Relaxed structures: Ta2Si

In Ta2Si, one Si atom in 8 was replaced by Ga or Ge. All runs used one cell of 24 atoms, in which the atoms and the lattice relaxed.

Ga substituting for Si in Ta2Si (I4/mcm), 1 in 8, relaxed in PBE (VASP):
{"group": "I422", "cell": {"a": 8.776, "c": 10.192}, "sites": [["Ga", "2a", 0, 0, 0], ["Si", "2b", 0, 0, 0.5], ["Si", "4c", 0, 0.5, 0], ["Si", "4d", 0, 0.5, 0.25], ["Si", "4e", 0, 0, 0.2506], ["Ta", "16k", 0.0869, 0.2507, 0.625], ["Ta", "16k", 0.0878, 0.2527, 0.1264]]}

Ge substituting for Si in Ta2Si (I4/mcm), 1 in 8, relaxed in PBE (VASP):
{"group": "I422", "cell": {"a": 8.767, "c": 10.207}, "sites": [["Ge", "2a", 0, 0, 0], ["Si", "2b", 0, 0, 0.5], ["Si", "4c", 0, 0.5, 0], ["Si", "4d", 0, 0.5, 0.25], ["Si", "4e", 0, 0, 0.2532], ["Ta", "16k", 0.0869, 0.2523, 0.1268], ["Ta", "16k", 0.087, 0.2507, 0.6247]]}
